Relaxed structures: TiSiSb

Films of TiSiSb with (100) faces were cut to different thicknesses. Each has the bulk's composition, and bare surfaces. Indices refer to the conventional cell of the ordered crystal (P4/nmm). The in-plane lattice was held at the bulk's, and all atoms relaxed.

TiSiSb (P4/nmm), relaxed in PBEsol:
{"group": "P4/nmm", "origin": 2, "cell": {"a": 3.598, "c": 8.106}, "sites": [["Sb", "2c", 0.25, 0.25, 0.3828], ["Si", "2a", 0.25, 0.75, 0], ["Ti", "2c", 0.25, 0.25, 0.7584]]}

TiSiSb (P4/nmm), relaxed in r2SCAN+D3(BJ)-ATM:
{"group": "P4/nmm", "origin": 2, "cell": {"a": 3.606, "c": 8.156}, "sites": [["Sb", "2c", 0.25, 0.25, 0.3835], ["Si", "2a", 0.25, 0.75, 0], ["Ti", "2c", 0.25, 0.25, 0.7591]]}

The (100) surface of TiSiSb (P4/nmm), 5.4 Å film, relaxed in r2SCAN:
9
Lattice="3.6228 0 0 0 8.1958 0 0 0 16.5983" pbc="T T F"
Sb 1.811 4.882 6.353
Si 0 0.136 6.615
Ti 1.811 1.972 6.559
Si 1.811 0.02 8.299
Sb 0 3.209 8.299
Ti 0 6.219 8.299
Si 0 0.136 9.984
Ti 1.811 1.972 10.039
Sb 1.811 4.882 10.245

The (100) surface of TiSiSb (P4/nmm), 5.4 Å film, relaxed in PBEsol:
9
Lattice="3.5984 0 0 0 8.1057 0 0 0 16.5983" pbc="T T F"
Sb 1.799 4.863 6.403
Ti 1.799 1.953 6.542
Si 0 0.121 6.601
Si 1.799 0.024 8.299
Sb 0 3.128 8.299
Ti 0 6.144 8.299
Si 0 0.121 9.998
Ti 1.799 1.953 10.057
Sb 1.799 4.863 10.195

The (100) surface of TiSiSb (P4/nmm), 5.4 Å film, relaxed in r2SCAN+D3(BJ)-ATM:
9
Lattice="3.6063 0 0 0 8.1562 0 0 0 16.5983" pbc="T T F"
Sb 1.803 4.866 6.356
Si 0 0.129 6.612
Ti 1.803 1.963 6.555
Si 1.803 0.02 8.299
Sb 0 3.19 8.299
Ti 0 6.187 8.299
Si 0 0.129 9.986
Ti 1.803 1.963 10.043
Sb 1.803 4.866 10.242

The (100) surface of TiSiSb (P4/nmm), 7.2 Å film, relaxed in r2SCAN:
12
Lattice="3.6228 0 0 0 8.1958 0 0 0 18.3975" pbc="T T F"
Sb 1.811 4.828 6.348
Si 0 0.053 6.626
Ti 1.811 1.909 6.598
Sb 0 3.174 8.227
Ti 0 6.185 8.211
Si 1.811 8.193 8.282
Si 0 0.003 10.116
Ti 1.811 2.011 10.186
Sb 1.811 5.022 10.171
Ti 0 6.287 11.799
Si 1.811 8.143 11.771
Sb 0 3.368 12.049

The (100) surface of TiSiSb (P4/nmm), 7.2 Å film, relaxed in PBEsol:
12
Lattice="3.5984 0 0 0 8.1057 0 0 0 18.3975" pbc="T T F"
Sb 1.799 4.798 6.385
Si 0 0.045 6.625
Ti 1.799 1.898 6.582
Sb 0 3.125 8.243
Ti 0 6.11 8.232
Si 1.799 8.104 8.288
Si 0 0.001 10.109
Ti 1.799 1.995 10.165
Sb 1.799 4.981 10.154
Ti 0 6.207 11.816
Si 1.799 8.061 11.772
Sb 0 3.308 12.012

The (100) surface of TiSiSb (P4/nmm), 7.2 Å film, relaxed in r2SCAN+D3(BJ)-ATM:
12
Lattice="3.6063 0 0 0 8.1562 0 0 0 18.3975" pbc="T T F"
Sb 1.803 4.812 6.355
Si 0 0.048 6.628
Ti 1.803 1.901 6.596
Sb 0 3.157 8.232
Ti 0 6.154 8.218
Si 1.803 8.154 8.285
Si 0 0.002 10.112
Ti 1.803 2.002 10.18
Sb 1.803 4.999 10.165
Ti 0 6.255 11.802
Si 1.803 8.108 11.769
Sb 0 3.345 12.042

The (100) surface of TiSiSb (P4/nmm), 9.0 Å film, relaxed in r2SCAN:
15
Lattice="3.6228 0 0 0 8.1958 0 0 0 20.1966" pbc="T T F"
Sb 1.811 4.85 6.334
Si 0 0.095 6.607
Ti 1.811 1.938 6.583
Sb 0 3.212 8.22
Ti 0 6.224 8.234
Si 1.811 0.015 8.286
Si 0 0.022 10.098
Ti 1.811 2.004 10.098
Sb 1.811 5.122 10.098
Si 1.811 0.015 11.91
Sb 0 3.212 11.977
Ti 0 6.224 11.963
Si 0 0.095 13.59
Ti 1.811 1.938 13.614
Sb 1.811 4.85 13.863

The (100) surface of TiSiSb (P4/nmm), 9.0 Å film, relaxed in PBEsol:
15
Lattice="3.5984 0 0 0 8.1057 0 0 0 20.1966" pbc="T T F"
Sb 1.799 4.829 6.386
Si 0 0.084 6.61
Ti 1.799 1.925 6.574
Sb 0 3.154 8.24
Si 1.799 0.014 8.297
Ti 0 6.147 8.258
Si 0 0.027 10.098
Ti 1.799 1.992 10.098
Sb 1.799 5.055 10.098
Si 1.799 0.014 11.9
Ti 0 6.147 11.939
Sb 0 3.154 11.957
Si 0 0.084 13.586
Ti 1.799 1.925 13.623
Sb 1.799 4.829 13.81

The (100) surface of TiSiSb (P4/nmm), 9.0 Å film, relaxed in r2SCAN+D3(BJ)-ATM:
15
Lattice="3.6063 0 0 0 8.1562 0 0 0 20.1966" pbc="T T F"
Sb 1.803 4.834 6.345
Si 0 0.09 6.612
Ti 1.803 1.93 6.585
Sb 0 3.194 8.229
Ti 0 6.192 8.243
Si 1.803 0.016 8.294
Si 0 0.023 10.098
Ti 1.803 1.996 10.098
Sb 1.803 5.094 10.098
Si 1.803 0.016 11.903
Sb 0 3.194 11.967
Ti 0 6.192 11.954
Si 0 0.09 13.585
Ti 1.803 1.93 13.612
Sb 1.803 4.834 13.852

The (100) surface of TiSiSb (P4/nmm), 10.8 Å film, relaxed in r2SCAN:
18
Lattice="3.6228 0 0 0 8.1958 0 0 0 21.9958" pbc="T T F"
Sb 1.811 4.798 6.318
Si 0 0.026 6.617
Ti 1.811 1.878 6.574
Sb 0 3.179 8.181
Ti 0 6.168 8.232
Si 1.811 8.164 8.281
Ti 1.811 1.966 10.102
Sb 1.811 5.069 10.109
Si 0 8.189 10.107
Si 1.811 0.007 11.888
Sb 0 3.126 11.887
Ti 0 6.23 11.893
Si 0 0.031 13.714
Ti 1.811 2.028 13.764
Sb 1.811 5.017 13.815
Ti 0 6.318 15.422
Si 1.811 8.17 15.379
Sb 0 3.398 15.678

The (100) surface of TiSiSb (P4/nmm), 10.8 Å film, relaxed in PBEsol:
18
Lattice="3.5984 0 0 0 8.1057 0 0 0 21.9958" pbc="T T F"
Sb 1.799 4.781 6.373
Si 0 0.026 6.626
Ti 1.799 1.877 6.575
Sb 0 3.128 8.218
Ti 0 6.097 8.259
Si 1.799 8.079 8.298
Ti 1.799 1.954 10.105
Sb 1.799 5.012 10.111
Si 0 8.1 10.109
Si 1.799 0.005 11.886
Sb 0 3.094 11.885
Ti 0 6.152 11.891
Si 0 0.027 13.698
Ti 1.799 2.009 13.737
Sb 1.799 4.977 13.778
Ti 0 6.229 15.42
Si 1.799 8.08 15.369
Sb 0 3.324 15.623

The (100) surface of TiSiSb (P4/nmm), 10.8 Å film, relaxed in r2SCAN+D3(BJ)-ATM:
18
Lattice="3.6063 0 0 0 8.1562 0 0 0 21.9958" pbc="T T F"
Sb 1.803 4.785 6.333
Si 0 0.023 6.625
Ti 1.803 1.872 6.581
Sb 0 3.163 8.196
Ti 0 6.138 8.246
Si 1.803 8.126 8.293
Ti 1.803 1.959 10.105
Sb 1.803 5.042 10.113
Si 0 8.149 10.11
Si 1.803 0.007 11.886
Sb 0 3.114 11.883
Ti 0 6.197 11.891
Si 0 0.03 13.703
Ti 1.803 2.019 13.75
Sb 1.803 4.994 13.8
Ti 0 6.284 15.414
Si 1.803 8.133 15.37
Sb 0 3.371 15.663
